Relaxed structures: SrAu3Ag2

In SrAu3Ag2, every Au atom was replaced by Cu, Zn or Pt. Each began in the structure of SrAu3Ag2, and the atoms and the lattice relaxed within its symmetry.

SrAu3Ag2 (P6/mmm), relaxed in AM05 (VASP):
{"group": "P6/mmm", "cell": {"a": 5.586, "c": 4.584}, "sites": [["Ag", "2c", "1/3", "2/3", 0], ["Au", "3g", 0, 0.5, 0.5], ["Sr", "1a", 0, 0, 0]]}

SrAu3Ag2 (P6/mmm), relaxed in OFR2 (VASP):
{"group": "P6/mmm", "cell": {"a": 5.619, "c": 4.563}, "sites": [["Ag", "2c", "1/3", "2/3", 0], ["Au", "3g", 0, 0.5, 0.5], ["Sr", "1a", 0, 0, 0]]}

SrAu3Ag2 (P6/mmm), relaxed in vdW-DF-cx (SIESTA):
{"group": "P6/mmm", "cell": {"a": 5.654, "c": 4.606}, "sites": [["Ag", "2c", "1/3", "2/3", 0], ["Au", "3g", 0, 0.5, 0.5], ["Sr", "1a", 0, 0, 0]]}

SrCu3Ag2 (P6/mmm), relaxed in PBEsol (our DFT code):
{"group": "P6/mmm", "cell": {"a": 5.357, "c": 4.241}, "sites": [["Ag", "2c", "1/3", "2/3", 0], ["Cu", "3g", 0, 0.5, 0.5], ["Sr", "1a", 0, 0, 0]]}

SrCu3Ag2 (P6/mmm), relaxed in AM05 (VASP):
{"group": "P6/mmm", "cell": {"a": 5.38, "c": 4.237}, "sites": [["Ag", "2c", "1/3", "2/3", 0], ["Cu", "3g", 0, 0.5, 0.5], ["Sr", "1a", 0, 0, 0]]}

SrCu3Ag2 (P6/mmm), relaxed in OFR2 (VASP):
{"group": "P6/mmm", "cell": {"a": 5.376, "c": 4.233}, "sites": [["Ag", "2c", "1/3", "2/3", 0], ["Cu", "3g", 0, 0.5, 0.5], ["Sr", "1a", 0, 0, 0]]}

SrCu3Ag2 (P6/mmm), relaxed in vdW-DF-cx (SIESTA):
{"group": "P6/mmm", "cell": {"a": 5.37, "c": 4.29}, "sites": [["Ag", "2c", "1/3", "2/3", 0], ["Cu", "3g", 0, 0.5, 0.5], ["Sr", "1a", 0, 0, 0]]}

SrZn3Ag2 (P6/mmm), relaxed in PBEsol (our DFT code):
{"group": "P6/mmm", "cell": {"a": 5.459, "c": 4.423}, "sites": [["Ag", "2c", "1/3", "2/3", 0], ["Sr", "1a", 0, 0, 0], ["Zn", "3g", 0, 0.5, 0.5]]}

SrZn3Ag2 (P6/mmm), relaxed in AM05 (VASP):
{"group": "P6/mmm", "cell": {"a": 5.47, "c": 4.432}, "sites": [["Ag", "2c", "1/3", "2/3", 0], ["Sr", "1a", 0, 0, 0], ["Zn", "3g", 0, 0.5, 0.5]]}

SrZn3Ag2 (P6/mmm), relaxed in OFR2 (VASP):
{"group": "P6/mmm", "cell": {"a": 5.479, "c": 4.421}, "sites": [["Ag", "2c", "1/3", "2/3", 0], ["Sr", "1a", 0, 0, 0], ["Zn", "3g", 0, 0.5, 0.5]]}

SrZn3Ag2 (P6/mmm), relaxed in vdW-DF-cx (SIESTA):
{"group": "P6/mmm", "cell": {"a": 5.447, "c": 4.464}, "sites": [["Ag", "2c", "1/3", "2/3", 0], ["Sr", "1a", 0, 0, 0], ["Zn", "3g", 0, 0.5, 0.5]]}

SrPt3Ag2 (P6/mmm), relaxed in PBEsol (our DFT code):
{"group": "P6/mmm", "cell": {"a": 5.42, "c": 4.493}, "sites": [["Ag", "2c", "1/3", "2/3", 0], ["Pt", "3g", 0, 0.5, 0.5], ["Sr", "1a", 0, 0, 0]]}

SrPt3Ag2 (P6/mmm), relaxed in AM05 (VASP):
{"group": "P6/mmm", "cell": {"a": 5.417, "c": 4.49}, "sites": [["Ag", "2c", "1/3", "2/3", 0], ["Pt", "3g", 0, 0.5, 0.5], ["Sr", "1a", 0, 0, 0]]}

SrPt3Ag2 (P6/mmm), relaxed in OFR2 (VASP):
{"group": "P6/mmm", "cell": {"a": 5.437, "c": 4.491}, "sites": [["Ag", "2c", "1/3", "2/3", 0], ["Pt", "3g", 0, 0.5, 0.5], ["Sr", "1a", 0, 0, 0]]}

SrPt3Ag2 (P6/mmm), relaxed in vdW-DF-cx (SIESTA):
{"group": "P6/mmm", "cell": {"a": 5.439, "c": 4.523}, "sites": [["Ag", "2c", "1/3", "2/3", 0], ["Pt", "3g", 0, 0.5, 0.5], ["Sr", "1a", 0, 0, 0]]}

SrZn3Ag2 (P6/mmm), held on the lattice of SrAu3Ag2, relaxed in r2SCAN (our DFT code):
{"group": "P6/mmm", "cell": {"a": 5.671, "c": 4.597}, "sites": [["Ag", "2c", "1/3", "2/3", 0], ["Sr", "1a", 0, 0, 0], ["Zn", "3g", 0, 0.5, 0.5]]}

SrZn3Ag2 (P6/mmm), held on the lattice of SrAu3Ag2, relaxed in PBEsol (our DFT code):
{"group": "P6/mmm", "cell": {"a": 5.588, "c": 4.58}, "sites": [["Ag", "2c", "1/3", "2/3", 0], ["Sr", "1a", 0, 0, 0], ["Zn", "3g", 0, 0.5, 0.5]]}

SrZn3Ag2 (P6/mmm), held on the lattice of SrAu3Ag2, relaxed in AM05 (VASP):
{"group": "P6/mmm", "cell": {"a": 5.586, "c": 4.584}, "sites": [["Ag", "2c", "1/3", "2/3", 0], ["Sr", "1a", 0, 0, 0], ["Zn", "3g", 0, 0.5, 0.5]]}

SrZn3Ag2 (P6/mmm), held on the lattice of SrAu3Ag2, relaxed in OFR2 (VASP):
{"group": "P6/mmm", "cell": {"a": 5.624, "c": 4.556}, "sites": [["Ag", "2c", "1/3", "2/3", 0], ["Sr", "1a", 0, 0, 0], ["Zn", "3g", 0, 0.5, 0.5]]}

SrZn3Ag2 (P6/mmm), held on the lattice of SrAu3Ag2, relaxed in vdW-DF-cx (SIESTA):
{"group": "P6/mmm", "cell": {"a": 5.655, "c": 4.604}, "sites": [["Ag", "2c", "1/3", "2/3", 0], ["Sr", "1a", 0, 0, 0], ["Zn", "3g", 0, 0.5, 0.5]]}
